Relaxed structures: LiVS2

In LiVS2, every V atom was replaced by Sc or Fe. Each began in the structure of LiVS2, and the atoms and the lattice relaxed within its symmetry.

LiVS2 (C2/m), spin-polarized, unstable to distortion according to a learned potential, relaxed in PBEsol:
{"group": "C2/m", "cell": {"a": 5.807, "b": 3.34, "c": 6.389, "beta": 107.77}, "sites": [["Li", "2a", 0, 0, 0], ["S", "4i", 0.2435, 0, 0.7319], ["V", "2d", 0, 0.5, 0.5]]}

LiScS2 (C2/m), held on the lattice of LiVS2, relaxed in PBEsol:
{"group": "C2/m", "cell": {"a": 5.806, "b": 3.339, "c": 6.39, "beta": 107.77}, "sites": [["Li", "2a", 0, 0, 0], ["S", "4i", 0.2483, 0.5, 0.2467], ["Sc", "2d", 0, 0.5, 0.5]]}
